Computed properties of AgNiIn2 (P-6m2)

This crystal was built from PdCuIn2 (P-6m2; itself made from Cu by substitution) by replacing Pd by Ag, then replacing Cu by Ni.

How was it computed?
Structure relaxed by r2SCAN in our DFT code. Relaxed separately: the hybrid HSE06 (our DFT code) and PBEsol (our DFT code).

Computing times, on virtual CPUs of a shared AMD EPYC server
Method | k-points | One run
r2SCAN (our DFT code) | 14×14×5 | 38 s on 1 CPU
r2SCAN (VASP) | 14×14×5 | not given
PBEsol (our DFT code) | 14×14×5 | 25 s on 1 CPU
r2SCAN (our DFT code, second run) | 14×14×5 | 77 s on 1 CPU
HSE06 (our DFT code) | 13×13×5 | 46 s on 6 CPUs
HSE12 (our DFT code) | 13×13×5 | 48 s on 6 CPUs
RPA@r2SCAN (VASP) | n/a | not given
PBEsol+DMFT (w2dynamics) | 14×14×4 | not given
One run is the wall time to compute the 4-atom cell from scratch, at fixed geometry with those k-points, plus any analysis of its bands, orbitals and charges, which differs between methods. The RPA's time for a cell covers about twenty starts of its program, on the primitive cell and several k-meshes, which count as one run. DMFT's k-points and times are for primitive cells, which can have fewer atoms, and one run covers its bands and all the iterations of its loop.

A machine-learned potential finds that this structure, once disturbed, distorts and gains at least 56 meV per atom. The properties listed below are for a state with no moment on Ni. HSE06 tends to make a metal's bands too wide and its moments too large, so a GGA is often nearer to measurement. The density of states is a broadened average over interpolated bands, and can be 20% or more from the value at the Fermi level itself.

Where are the atoms?
The crystal is hexagonal (P-6m2). Its primitive cell in fractional coordinates:
a, b, c = 3.137, 3.137, 8.596 Å; α, β, γ = 90°, 90°, 120°
Ni 0.3333 0.6667 0.5
Ag 0 0 0
In 0.6667 0.3333 0.7233
In 0.6667 0.3333 0.2767

What is known of its stability?
At 0 K, PBEsol finds no imaginary vibration at the zone centre, though the machine-learned potential MACE-MPA-0 finds it unstable, with imaginary vibration in a supercell of 64 atoms (down to 62i cm⁻¹). In r2SCAN it is unstable against its elements. The RPA's numerical error is about 5 meV per atom in a crystal with a clear gap and 15 in one without, or at times three times that, so it doesn't resolve smaller differences. Its formation energies count from magnetic elements whose own energies can be 0.1 to 0.2 eV per atom off. In RPA@r2SCAN (VASP), at the r2SCAN geometry, this crystal's formation energy from the elements is 0.037 eV/atom.

What does the calculation predict?
Formation energy (eV/atom): r2SCAN gives 0.065, HSE06 gives 0.023, PBEsol gives 0.048
Volume per atom (Å³): r2SCAN gives 18.32, HSE06 gives 18.49, PBEsol gives 17.84
Bulk modulus (GPa): PBEsol gives 91
Density of states within 0.4 eV of E_F (states/eV per atom): r2SCAN gives 0.48, HSE06 gives 0.38, PBEsol gives 0.50
Shear modulus (GPa): PBEsol gives 20

It has no band gap in r2SCAN. It has none in HSE06 or HSE12 either. The machine-learned potential MACE-MPA-0 disagrees on the bulk modulus, giving 66 GPa. Dynamical mean-field theory (PBEsol+DMFT in w2dynamics; U = 8.5 eV and J = 0.93 eV on Ni d) describes the paramagnet at 600 K. Such results depend on U and J. The paramagnet is a Fermi liquid. It has a mass enhancement of 1.2 and no large unscreened d moment.